Relaxed structures: CaIn2PbBr6

One point defect at a time was put into CaIn2PbBr6: Br vacancy (site 1 of 2); In vacancy (site 2 of 2). The perfect cell has 30 atoms. Its lattice was held, and the atoms relaxed.

A neutral Br vacancy (site 1 of 2) in CaIn2PbBr6 (R3), 30-atom cell, spin-polarized, relaxed in r2SCAN (VASP):
29
Lattice="-8.0299 0 0 -4.015 6.9541 0 0 0 -19.8488" pbc="T T T"
Ca -3.985 6.889 -19.79
Br -7.218 2.334 -18.373
Br -10.296 4.98 -18.425
Br -6.454 6.324 -18.357
In -3.953 2.255 -17.521
Pb -8.009 4.518 -16.474
Br -5.078 0.067 -15.098
Br -5.327 4.132 -15.061
Br -1.776 2.532 -15.003
In -4.047 6.86 -13.543
Ca -4.15 2.105 -13.396
Br -6.458 2.092 -11.718
Br -2.526 0.768 -11.526
In -8.285 4.72 -10.695
Pb -11.978 6.853 -10.092
Br -5.879 4.946 -8.707
Br -8.918 2.702 -8.474
Br -9.507 6.506 -8.366
In -3.965 2.362 -7.545
Ca -7.988 4.684 -6.64
Br -3.138 0.124 -5.246
Br -6.295 2.857 -5.168
Br -10.362 4.164 -5.052
In -7.937 0.024 -4.177
Pb -3.957 2.319 -3.306
Br -5.75 0.384 -1.761
Br -4.765 4.801 -1.799
Br -1.457 1.705 -1.718
In -8.011 4.595 -0.935

A neutral Br vacancy (site 1 of 2) in CaIn2PbBr6 (R3), 30-atom cell, spin-polarized, relaxed in PBEsol (GPAW):
29
Lattice="-7.8827 0 0 -3.9414 6.8266 0 0 0 -19.7572" pbc="T T T"
Ca -3.901 6.749 -19.703
Br -7.026 2.297 -18.305
Br -10.121 4.825 -18.339
Br -6.359 6.229 -18.28
In -3.882 2.191 -17.34
Pb -7.862 4.422 -16.394
Br -5.057 0.068 -15.042
Br -5.178 4.101 -15.008
Br -1.69 2.397 -14.914
In -3.962 6.732 -13.432
Ca -4.082 2.062 -13.334
Br -6.4 2.113 -11.705
Br -2.508 0.654 -11.504
In -8.213 4.726 -10.665
Pb -11.734 6.759 -10.019
Br -5.742 4.819 -8.699
Br -8.807 2.662 -8.492
Br -9.301 6.467 -8.334
In -3.89 2.398 -7.425
Ca -7.831 4.595 -6.65
Br -3.022 0.125 -5.246
Br -6.213 2.759 -5.142
Br -10.209 4.111 -5.083
In -7.801 0.024 -4.104
Pb -3.879 2.257 -3.304
Br -5.603 0.321 -1.752
Br -4.716 4.71 -1.804
Br -1.387 1.7 -1.729
In -7.838 4.498 -0.86

A neutral In vacancy (site 2 of 2) in CaIn2PbBr6 (R3), 30-atom cell, spin-polarized, relaxed in r2SCAN (VASP):
29
Lattice="-8.0299 0 0 -4.015 6.9541 0 0 0 -19.8488" pbc="T T T"
Ca 0 0 -19.665
Br -7.326 2.451 -18.355
Br -10.274 5.119 -18.355
Br -6.489 6.338 -18.355
In -4.015 2.318 -17.305
Pb -8.03 4.636 -16.252
Br -5.017 0.242 -15.023
Br -1.716 2.488 -15.023
Br -5.312 4.224 -15.023
Ca -4.015 2.318 -13.326
Br -2.714 0.135 -11.698
Br -6.556 2.283 -11.698
Br -2.775 4.536 -11.698
In -8.03 4.636 -10.528
Pb 0 0 -10.36
Br -8.743 2.527 -8.614
Br -5.847 5.073 -8.614
Br -9.5 6.308 -8.614
In -4.015 2.318 -7.48
Ca -8.03 4.636 -6.617
Br -3.304 0.097 -5.28
Br -6.294 2.813 -5.28
Br -2.447 4.044 -5.28
In 0 0 -4.048
Pb -4.015 2.318 -3.213
Br -5.843 0.477 -1.775
Br -1.507 1.655 -1.775
Br -4.695 4.822 -1.775
In -8.03 4.636 -0.683

A neutral In vacancy (site 2 of 2) in CaIn2PbBr6 (R3), 30-atom cell, spin-polarized, relaxed in PBEsol (GPAW):
29
Lattice="-7.8827 0 0 -3.9414 6.8266 0 0 0 -19.7572" pbc="T T T"
Ca 0 0 -19.598
Br -7.117 2.401 -18.282
Br -10.127 4.963 -18.282
Br -6.404 6.289 -18.282
In -3.941 2.276 -17.174
Pb -7.883 4.551 -16.209
Br -4.943 0.221 -14.936
Br -1.661 2.436 -14.936
Br -5.22 4.17 -14.936
Ca -3.941 2.276 -13.265
Br -2.645 0.09 -11.669
Br -6.482 2.246 -11.669
Br -2.696 4.491 -11.669
In -7.883 4.551 -10.488
Pb 0 0 -10.255
Br -8.653 2.477 -8.557
Br -5.702 4.921 -8.557
Br -9.294 6.255 -8.557
In -3.941 2.276 -7.415
Ca -7.883 4.551 -6.589
Br -3.157 0.103 -5.263
Br -6.214 2.683 -5.263
Br -2.452 4.041 -5.263
In 0 0 -4.024
Pb -3.941 2.276 -3.214
Br -5.696 0.389 -1.784
Br -1.43 1.7 -1.784
Br -4.698 4.738 -1.784
In -7.883 4.551 -0.664
